ZnS2C2Se6F6 (R-3)

This crystal was modelled from ZnS2C2O6F6 (R-3) by replacing O by Se.

VASP relaxed the cell in r2SCAN+D3(BJ), with PBE PAW potentials (C, F, S, Zn, Se), a 520 eV cutoff, Gaussian smearing of 0.1 eV. That geometry also served for the hybrid HSE06+D3(BJ) (VASP). A copy was also relaxed with rev-vdW-DF2 (VASP).

Computing times, on virtual CPUs of a shared AMD EPYC server
Method | k-points | One run
r2SCAN+D3(BJ) (VASP) | 6×6×6 | not given
r2SCAN+D3(BJ) (GPAW) | 6×6×6 | 2 h on 8 CPUs
rev-vdW-DF2 (VASP) | 6×6×6 | not given
HSE06+D3(BJ) (VASP) | 3×3×3 | not given
One run is the wall time to compute the 17-atom cell from scratch, at fixed geometry with those k-points, plus any analysis of its bands, orbitals and charges, which differs between methods.

An atom moved by 1.0 Å as the cell relaxed, so its bonds may not be those that it was built with. A machine-learned potential finds that this structure, once disturbed, distorts and gains at least 108 meV per atom. The formation energy's elemental references include diamond-cubic C and the S8 molecule. The density of states is a broadened average over interpolated bands, and can be 20% or more from the value at the Fermi level itself.

The crystal is trigonal (R-3). Its primitive cell in POSCAR format:
ZnS2C2Se6F6
1.0
3.0148 5.2218 0
-3.0148 5.2218 0
0 -3.4812 10.557
C Se F S Zn
2 6 6 2 1
Direct
0.7885 0.7885 0.3654
0.2115 0.2115 0.6346
0.8307 0.3526 0.8404
0.1693 0.6474 0.1596
0.3526 0.6571 0.8404
0.6474 0.3429 0.1596
0.6571 0.8307 0.8404
0.3429 0.1693 0.1596
0.0222 0.6071 0.4102
0.9778 0.3929 0.5898
0.6071 0.7809 0.4102
0.3929 0.2191 0.5898
0.7809 0.0222 0.4102
0.2191 0.9778 0.5898
0.7304 0.7304 0.1913
0.2696 0.2696 0.8087
0 0 0

Band gap (eV): r2SCAN+D3(BJ) gives 0.12, HSE06+D3(BJ) gives 0.45, rev-vdW-DF2 gives 0.00
Formation energy (eV/atom): r2SCAN+D3(BJ) gives −0.674, rev-vdW-DF2 gives −0.646
Volume per atom (Å³): r2SCAN+D3(BJ) gives 19.55, rev-vdW-DF2 gives 20.04
Density of states within 0.4 eV of E_F (states/eV per atom): rev-vdW-DF2 gives 0.13